Relaxed structures: LaY11Ta4O28

A second La atom was put on Y sites at different distances from the first, in La-doped Y3TaO7. All runs used one cell of 44 atoms, in which the atoms and the lattice relaxed.

LaY11Ta4O28 (C2/m), relaxed in HSE06:
{"group": "C2/m", "cell": {"a": 18.267, "b": 7.434, "c": 10.489, "beta": 124.98}, "sites": [["La", "2d", 0, 0.5, 0.5], ["O", "4i", 0.1244, 0, 0.9868], ["O", "4i", 0.1246, 0, 0.2528], ["O", "4i", 0.1248, 0, 0.6906], ["O", "4i", 0.125, 0.5, 0.1886], ["O", "4i", 0.1311, 0.5, 0.4891], ["O", "4i", 0.1316, 0.5, 0.7658], ["O", "8j", 0.0155, 0.3046, 0.8905], ["O", "8j", 0.0165, 0.194, 0.3907], ["O", "8j", 0.2342, 0.3035, 0.1102], ["O", "8j", 0.2342, 0.1939, 0.609], ["Ta", "2b", 0, 0.5, 0], ["Ta", "2c", 0, 0, 0.5], ["Ta", "4i", 0.2497, 0, 0.7495], ["Y", "2a", 0, 0, 0], ["Y", "4i", 0.2484, 0, 0.2472], ["Y", "8j", 0.1259, 0.2326, 0.8611], ["Y", "8j", 0.1261, 0.2662, 0.3583]]}

LaY11Ta4O28 (C2/m), relaxed in PBEsol:
{"group": "C2/m", "cell": {"a": 18.211, "b": 7.394, "c": 10.447, "beta": 124.95}, "sites": [["La", "2a", 0, 0, 0], ["O", "4i", 0.1244, 0.5, 0.4875], ["O", "4i", 0.1246, 0.5, 0.753], ["O", "4i", 0.1248, 0.5, 0.1928], ["O", "4i", 0.125, 0, 0.6908], ["O", "4i", 0.1309, 0, 0.9899], ["O", "4i", 0.1314, 0, 0.2657], ["O", "8j", 0.0159, 0.1973, 0.3907], ["O", "8j", 0.0169, 0.3045, 0.8906], ["O", "8j", 0.2338, 0.1984, 0.6096], ["O", "8j", 0.2339, 0.3043, 0.1084], ["Ta", "2b", 0, 0.5, 0], ["Ta", "2c", 0, 0, 0.5], ["Ta", "4i", 0.2497, 0.5, 0.2495], ["Y", "2d", 0, 0.5, 0.5], ["Y", "4i", 0.2484, 0.5, 0.7472], ["Y", "8j", 0.1259, 0.2682, 0.3599], ["Y", "8j", 0.126, 0.233, 0.8572]]}

LaY11Ta4O28 (C2/m), relaxed in r2SCAN:
{"group": "C2/m", "cell": {"a": 18.299, "b": 7.445, "c": 10.506, "beta": 124.98}, "sites": [["La", "2a", 0, 0, 0], ["O", "4i", 0.1244, 0.5, 0.4869], ["O", "4i", 0.1246, 0.5, 0.7529], ["O", "4i", 0.1248, 0.5, 0.1909], ["O", "4i", 0.125, 0, 0.6889], ["O", "4i", 0.1312, 0, 0.9894], ["O", "4i", 0.1317, 0, 0.2661], ["O", "8j", 0.0157, 0.1958, 0.3907], ["O", "8j", 0.0167, 0.306, 0.8907], ["O", "8j", 0.234, 0.1969, 0.61], ["O", "8j", 0.2341, 0.3057, 0.1089], ["Ta", "2b", 0, 0.5, 0], ["Ta", "2c", 0, 0, 0.5], ["Ta", "4i", 0.2497, 0.5, 0.2495], ["Y", "2d", 0, 0.5, 0.5], ["Y", "4i", 0.2484, 0.5, 0.7472], ["Y", "8j", 0.1259, 0.2677, 0.3606], ["Y", "8j", 0.1261, 0.2336, 0.8578]]}

LaY5Ta2O14 (P1), close pair, relaxed in HSE06:
44
Lattice="-7.5385 0.0121 0.0002 3.7776 -5.2813 7.4985 3.7605 5.2588 7.4913" pbc="T T T"
O -3.754 0.656 1.875
O -5.25 -1.305 3.507
O -2.324 -1.342 3.512
Ta -3.78 -0.004 3.753
La -0.015 -0.035 3.757
O -5.233 1.295 4.043
O -2.362 1.332 4.018
O -3.771 -3.791 5.628
Y -2.01 -2.48 5.599
O -3.791 -0.687 5.614
Y 1.755 2.79 5.634
Y -1.773 2.851 5.628
O -3.78 3.922 5.607
Y 2.027 -2.46 5.672
O 0.022 -1.404 5.73
O -0.027 1.516 5.704
O -1.327 -3.931 7.156
O 1.524 -4.001 7.272
O -2.293 1.347 7.267
O 2.331 1.287 7.259
Ta 3.755 0.006 7.478
Y -0.248 0.058 7.496
Y 3.458 5.227 7.468
Ta -0.036 5.257 7.483
O -2.173 -1.214 7.607
O 1.507 3.944 7.681
O 2.531 -1.436 7.792
O -1.386 3.924 7.767
O 3.676 -3.972 9.271
La -1.789 -2.781 9.342
Y 1.97 2.413 9.346
O 3.72 3.72 9.275
Y 1.75 -2.807 9.372
O 0.071 -1.375 9.378
O 3.819 0.624 9.368
O -0.055 1.394 9.377
Y -2.037 2.482 9.363
O 2.557 -1.462 10.959
O 5.377 -1.234 11.123
Ta 3.764 -0.002 11.256
Y -0.25 0.058 11.27
O 2.341 1.289 11.463
O 5.264 1.324 11.484
O 3.757 -0.692 13.118

LaY5Ta2O14 (P1), close pair, relaxed in PBEsol:
44
Lattice="-7.4926 0.0098 0.0001 3.7531 -5.2589 7.4786 3.7392 5.2389 7.4715" pbc="T T T"
O -3.732 0.667 1.87
O -5.234 -1.306 3.497
O -2.299 -1.343 3.496
Ta -3.759 -0.007 3.741
La -0.012 -0.034 3.747
O -5.211 1.294 4.035
O -2.334 1.327 4.013
O -3.746 -3.786 5.619
Y -2.006 -2.453 5.584
O -3.767 -0.71 5.601
Y -1.756 2.846 5.611
Y 1.738 2.795 5.614
O -3.753 3.903 5.588
Y 2.019 -2.444 5.661
O 0.023 -1.398 5.716
O -0.026 1.5 5.683
O -1.33 -3.906 7.13
O 1.524 -3.983 7.249
O -2.267 1.346 7.247
O 2.295 1.281 7.227
Y 3.46 5.201 7.449
Ta 3.732 0.01 7.456
Y -0.234 0.062 7.475
Ta -0.035 5.235 7.465
O -2.148 -1.209 7.591
O -1.407 3.914 7.749
O 1.506 3.922 7.666
O 2.511 -1.436 7.785
O 3.658 -3.958 9.247
La -1.78 -2.767 9.317
Y 1.729 -2.817 9.347
O 3.78 0.656 9.343
Y 1.968 2.392 9.321
Y -2.03 2.461 9.341
O 3.699 3.718 9.254
O 0.073 -1.363 9.353
O -0.051 1.391 9.352
O 2.539 -1.466 10.917
O 5.356 -1.226 11.088
Ta 3.739 0.002 11.226
Y -0.228 0.064 11.241
O 2.295 1.276 11.441
O 5.241 1.325 11.458
O 3.732 -0.712 13.083

LaY5Ta2O14 (P1), close pair, relaxed in r2SCAN:
44
Lattice="-7.5374 0.0127 -0.0002 3.7779 -5.2896 7.5135 3.76 5.2685 7.5076" pbc="T T T"
O -3.753 0.656 1.879
O -5.249 -1.309 3.51
O -2.321 -1.348 3.519
Ta -3.78 -0.004 3.76
La -0.013 -0.033 3.765
O -2.356 1.334 4.026
O -5.23 1.3 4.058
O -3.769 -3.8 5.642
Y -2.011 -2.476 5.612
O -3.79 -0.691 5.627
Y 1.753 2.805 5.646
Y -1.771 2.859 5.637
O -3.774 3.929 5.616
Y 2.028 -2.462 5.685
O 0.025 -1.407 5.745
O -0.026 1.517 5.715
O -1.337 -3.939 7.168
O 1.522 -4.007 7.283
O 2.311 1.279 7.273
O -2.298 1.356 7.278
Ta 3.754 0.008 7.493
Y -0.224 0.062 7.512
Y 3.482 5.233 7.483
Ta -0.037 5.267 7.5
O -2.168 -1.209 7.623
O 1.505 3.949 7.7
O 2.53 -1.44 7.813
O -1.404 3.939 7.782
O 3.678 -3.98 9.287
O 3.72 3.731 9.294
La -1.793 -2.775 9.364
Y 1.746 -2.823 9.389
O 0.078 -1.37 9.399
O 3.812 0.634 9.388
O -0.054 1.401 9.395
Y 1.971 2.414 9.366
Y -2.04 2.481 9.382
O 2.566 -1.472 10.973
O 5.384 -1.229 11.149
Ta 3.763 0.001 11.28
Y -0.227 0.066 11.294
O 2.315 1.276 11.489
O 5.257 1.333 11.511
O 3.754 -0.695 13.146

LaY5Ta2O14 (C2/m), far pair, relaxed in HSE06:
{"group": "C2/m", "cell": {"a": 10.507, "b": 7.466, "c": 7.52, "beta": 90.13}, "sites": [["La", "2c", 0, 0, 0.5], ["O", "4i", 0.0636, 0.5, 0.2503], ["O", "4i", 0.1334, 0, 0.2378], ["O", "4i", 0.1414, 0, 0.7612], ["O", "8j", 0.1246, 0.3058, 0.9688], ["O", "8j", 0.1261, 0.3067, 0.5323], ["Ta", "2b", 0, 0.5, 0], ["Ta", "2d", 0, 0.5, 0.5], ["Y", "2a", 0, 0, 0], ["Y", "8j", 0.2339, 0.2667, 0.2458]]}

LaY5Ta2O14 (C2/m), far pair, relaxed in PBEsol:
{"group": "C2/m", "cell": {"a": 10.462, "b": 7.427, "c": 7.498, "beta": 90.12}, "sites": [["La", "2c", 0, 0, 0.5], ["O", "4i", 0.0659, 0.5, 0.2503], ["O", "4i", 0.1335, 0, 0.238], ["O", "4i", 0.1405, 0, 0.7606], ["O", "8j", 0.1249, 0.304, 0.968], ["O", "8j", 0.1265, 0.3051, 0.5331], ["Ta", "2b", 0, 0.5, 0], ["Ta", "2d", 0, 0.5, 0.5], ["Y", "2a", 0, 0, 0], ["Y", "8j", 0.2328, 0.2676, 0.2462]]}

LaY5Ta2O14 (C2/m), far pair, relaxed in r2SCAN:
{"group": "C2/m", "cell": {"a": 10.523, "b": 7.48, "c": 7.533, "beta": 90.11}, "sites": [["La", "2c", 0, 0, 0.5], ["O", "4i", 0.064, 0.5, 0.2503], ["O", "4i", 0.1336, 0, 0.2376], ["O", "4i", 0.1413, 0, 0.7612], ["O", "8j", 0.1246, 0.3055, 0.9684], ["O", "8j", 0.1263, 0.3067, 0.5327], ["Ta", "2b", 0, 0.5, 0], ["Ta", "2d", 0, 0.5, 0.5], ["Y", "2a", 0, 0, 0], ["Y", "8j", 0.2334, 0.267, 0.246]]}
